Relaxed structures: Fe4N3

In Fe4N3, the spins of the Fe atoms were started parallel, alternating in sign from one plane of Fe to the next, or absent. The atoms, the lattice and the sizes of the moments relaxed in each state.

Fe4N3 (I4/mmm), spins ferromagnetic, relaxed in PBEsol (VASP):
{"group": "I4/mmm", "cell": {"a": 3.927, "c": 7.731}, "sites": [["Fe", "4c", 0, 0.5, 0], ["Fe", "4e", 0, 0, 0.2603], ["N", "2a", 0, 0, 0], ["N", "4d", 0, 0.5, 0.25]]}

Fe4N3 (started in I4/mmm), spins alternating (100) planes, relaxed in PBEsol (VASP):
{"group": "Immm", "cell": {"a": 3.887, "b": 3.95, "c": 7.753}, "sites": [["Fe", "2b", 0, 0.5, 0.5], ["Fe", "2d", 0, 0.5, 0], ["Fe", "4i", 0, 0, 0.2574], ["N", "2a", 0, 0, 0], ["N", "4j", 0, 0.5, 0.2506]]}

Fe4N3 (I4/mmm), spins alternating (110) planes, relaxed in PBEsol (VASP):
{"group": "I4/mmm", "cell": {"a": 3.939, "c": 7.623}, "sites": [["Fe", "4c", 0, 0.5, 0], ["Fe", "4e", 0, 0, 0.263], ["N", "2a", 0, 0, 0], ["N", "4d", 0, 0.5, 0.25]]}

Fe4N3 (I4/mmm), no spin, relaxed in PBEsol (VASP):
{"group": "I4/mmm", "cell": {"a": 3.852, "c": 7.682}, "sites": [["Fe", "4c", 0, 0.5, 0], ["Fe", "4e", 0, 0, 0.2699], ["N", "2a", 0, 0, 0], ["N", "4d", 0, 0.5, 0.25]]}
